Relaxed structures: Au

In pure Au, a fraction x of the Au atoms was replaced by Co. Every composition used one cell of 4 atoms, and the atoms and the lattice relaxed.

Au (Fm-3m), relaxed in PBE (VASP):
{"group": "Fm-3m", "cell": {"a": 4.155}, "sites": [["Au", "4a", 0, 0, 0]]}

Au (Fm-3m), relaxed in TPSS (VASP):
{"group": "Fm-3m", "cell": {"a": 4.118}, "sites": [["Au", "4a", 0, 0, 0]]}

CoAu3 (Pm-3m), spin-polarized, not the ground state, relaxed in PBE (VASP):
{"group": "Pm-3m", "cell": {"a": 4.053}, "sites": [["Au", "3c", 0, 0.5, 0.5], ["Co", "1a", 0, 0, 0]]}

CoAu (P4/mmm), spin-polarized, relaxed in PBE (VASP):
{"group": "P4/mmm", "cell": {"a": 2.764, "c": 3.818}, "sites": [["Au", "1d", 0.5, 0.5, 0.5], ["Co", "1a", 0, 0, 0]]}

CoAu (P4/mmm), spin-polarized, relaxed in PBEsol (GPAW):
{"group": "P4/mmm", "cell": {"a": 2.751, "c": 3.719}, "sites": [["Au", "1d", 0.5, 0.5, 0.5], ["Co", "1a", 0, 0, 0]]}

CoAu (P4/mmm), spin-polarized, relaxed in TPSS (VASP):
{"group": "P4/mmm", "cell": {"a": 2.748, "c": 3.8}, "sites": [["Au", "1d", 0.5, 0.5, 0.5], ["Co", "1a", 0, 0, 0]]}

Co (Fm-3m), spin-polarized, relaxed in TPSS (VASP):
{"group": "Fm-3m", "cell": {"a": 3.482}, "sites": [["Co", "4a", 0, 0, 0]]}
